Monoclinic RbLaNiO3 from first principles

The starting structure is that of KPrPdO3 (C2/m), with Pd replaced by Ni, Pr replaced by La, and K replaced by Rb.

VASP relaxed the atoms and the lattice in PBE+U, with PBE PAW potentials (O, Ni_pv, Rb_sv, La), a 520 eV cutoff, Gaussian smearing of 0.05 eV, U = 6.2 eV on Ni d and 4×3×3 k-points along the computed cell's own vectors. r2SCAN was run once at that geometry, with no U, from the same starting spins. The spins are collinear and spin–orbit coupling is left out, so no moment has an orbital part. An atom's moment is the part within a sphere round it, so the atoms' moments needn't add up to the cell's. In a test, such moments on V to Ni lay typically 0.2 to 0.4 μB from measured ordered moments. In a test, a search of spin orders like the one below ended with antiparallel spins for three in four known antiferromagnets, and with parallel ones for seven in eight ferromagnets.

Computing times, on virtual CPUs of a shared Intel Xeon server
Method | k-points | Work | Runs | Total CPU time
PBE+U (VASP) | 4×3×3 | 1 cell of 24 atoms, relaxed | 10 | 29 h
r2SCAN (VASP) | 4×3×3 | 1 cell of 24 atoms, fixed geometry | 1 | 13 h
A total includes any relaxation, mostly from another method's geometry, and further runs for band edges, spin states, other properties or references, whose cells and meshes can differ.

The PBE+U formation energy is against the pure elements, each relaxed by the same method but with no U on Ni. It includes the fitted corrections of Wang et al. (2021) that the Materials Project uses: −0.687 eV for each O and −2.541 eV for each Ni. In a test on known compounds, such values lay typically 0.05 eV per atom from measured enthalpies, and over 0.18 in one case of ten. It doesn't show whether the crystal is stable against other compounds.

The crystal is monoclinic (C2/m). Its 24-atom cell in POSCAR format:
RbLaNiO3
1.0
6.7403 -1.9734 -0.0271
0 7.8934 0
-2.0136 0 7.563
O Ni Rb La
12 4 4 4
Direct
0.3263 0.0816 0.8739
0.284 0.071 0.2653
0.0192 0.2548 0.8071
0.716 0.429 0.7347
0.6737 0.4184 0.1261
0.9808 0.2452 0.1929
0.3263 0.5816 0.8739
0.284 0.571 0.2653
0.0192 0.7548 0.8071
0.716 0.929 0.7347
0.6737 0.9184 0.1261
0.9808 0.7452 0.1929
0.9832 0.4958 0.2077
0.0168 0.0042 0.7923
0.9832 0.9958 0.2077
0.0168 0.5042 0.7923
0.2831 0.3208 0.5637
0.7169 0.1792 0.4363
0.2831 0.8208 0.5637
0.7169 0.6792 0.4363
0.6991 0.1748 0.9206
0.3009 0.3252 0.0794
0.6991 0.6748 0.9206
0.3009 0.8252 0.0794

Spin moments in μB, in the same order of atoms:
PBE+U: 0.06 −0.08 0.00 −0.08 0.06 0.00 −0.06 0.08 0.00 0.08 −0.06 0.00 1.62 1.62 −1.62 −1.62 0.00 0.00 0.00 0.00 0.01 0.01 −0.01 −0.01
r2SCAN: 0.00 0.00 0.02 0.00 0.00 0.02 0.00 0.00 −0.02 0.00 0.00 −0.02 0.00 0.00 0.00 0.00 0.00 0.00 0.00 0.00 0.00 0.00 0.00 0.00

Property | Method and value
Net spin moment of the 24-atom cell | PBE+U gives 0.00 μB, r2SCAN gives 0.00 μB
Formation energy | PBE+U gives −2.245 eV/atom
Volume | PBE+U gives 16.75 Å³ per atom

In PBE+U the state given has antiparallel spins that cancel, and a gap at the computed k-points. Its spins started with sizes of 3 μB on Ni. The cell was doubled to hold this order. The crystal was first relaxed from a start with parallel spins, and two other patterns of signs were then tried at that geometry. The lower lay 93 meV per atom of Ni below the first state, so it was relaxed in its turn and is the one given. The first had parallel spins, with a net moment of 8.00 μB for this cell. An order that wasn't tried may lie lower. The relaxation kept the symmetry of the atoms and their starting spins. Any distortions of under 0.02 Å were then averaged out. r2SCAN reached another spin state than PBE+U did.